Monoclinic BaMgF2Cl2 from first principles

The starting structure is that of BaMgF4 (Cmc2_1), with half of the F replaced by Cl in one ordered arrangement.

How was it computed?
Structure relaxed by r2SCAN in the program VASP. Also run on that structure: the hybrid PBE0@PBE (GPAW). Relaxed separately: PBE (VASP).

Computing times, on virtual CPUs of a shared server
Method | k-points | One run
r2SCAN (VASP) | 6×4×6 | not given
r2SCAN (GPAW) | 6×4×6 | 11 min on 8 CPUs
PBE (VASP) | 6×4×6 | not given
PBE0@PBE (GPAW) | 4×2×4 | 8.4 min on 6 CPUs
One run is the wall time to compute the 12-atom cell from scratch, at fixed geometry with those k-points, plus any analysis of its bands, orbitals and charges, which differs between methods.

Where are the atoms?
The crystal is monoclinic (Cm). Its primitive cell in extended XYZ format, in Å:
12
Lattice="0 4.0387 0 -0.6219 0 6.9126 9.1675 -2.0193 -0.7838" pbc="T T T"
F 1.088 2.019 1.26
F 7.313 0 4.589
F 2.741 0 2.258
F 8.751 2.019 -0.674
Mg 1.348 0 0.944
Mg 7.228 2.019 4.411
Cl 5.144 2.019 5.784
Cl -0.123 0 3.376
Cl 5.702 2.019 2.417
Cl 2.169 0 5.999
Ba 7.386 0 0.585
Ba 2.715 2.019 3.744

What does the calculation predict?
Property | r2SCAN | PBE0@PBE | PBE
Band gap (eV) | 5.70 | 7.34 | 5.26
Formation energy (eV/atom) | −3.260 | n/a | −2.955
Volume per atom (Å³) | 21.16 | n/a | 21.98
Harmonic-mean electron mass (m_e) | 0.955 | n/a | 1.046

In r2SCAN the gap is nearly direct; the valence edge is mainly Cl p; the conduction edge is mainly Ba d. Local-orbital RPBE in the program SIESTA disagrees on the harmonic-mean electron mass, giving 0.472 m_e. GLLB-SC in the program GPAW has no result, as it didn't converge within the allowed steps.

What is known of its stability?
At 0 K, the machine-learned potential PET-MAD-S 1.6 finds no imaginary vibration in a supercell of 48 atoms.